Relaxed structures: GaSbSe2Te

Biaxial strain was applied to a sheet of GaSbSe2Te in its plane. Positive strain is tensile. Only the atoms relaxed in the strained cells.

A sheet of GaSbSe2Te, unstable to distortion according to a learned potential, relaxed in PBE (VASP):
5
Lattice="4.0045 0 0 -2.0022 3.468 0 0 0 19.7164" pbc="T T F"
Se 0 2.312 6.468
Sb 2.002 1.156 8.035
Te 0 0 10.152
Ga 0 2.312 12.065
Se 2.002 1.156 13.253

A sheet of GaSbSe2Te, +1.5% biaxial strain in its plane, relaxed in PBE (VASP):
5
Lattice="4.0639 0 0 -2.032 3.5195 0 0 0 19.7164" pbc="T T F"
Se 0 2.346 6.522
Sb 2.032 1.173 8.056
Te 0 0 10.14
Ga 0 2.346 12.043
Se 2.032 1.173 13.211

A sheet of GaSbSe2Te, +3% biaxial strain in its plane, relaxed in PBE (VASP):
5
Lattice="4.124 0 0 -2.062 3.5715 0 0 0 19.7164" pbc="T T F"
Se 0 2.381 6.58
Sb 2.062 1.19 8.079
Te 0 0 10.129
Ga 0 2.381 12.019
Se 2.062 1.19 13.166

A sheet of GaSbSe2Te, +4.5% biaxial strain in its plane, relaxed in PBE (VASP):
5
Lattice="4.1841 0 0 -2.092 3.6235 0 0 0 19.7164" pbc="T T F"
Se 0 2.416 6.639
Sb 2.092 1.208 8.102
Te 0 0 10.118
Ga 0 2.416 11.993
Se 2.092 1.208 13.119
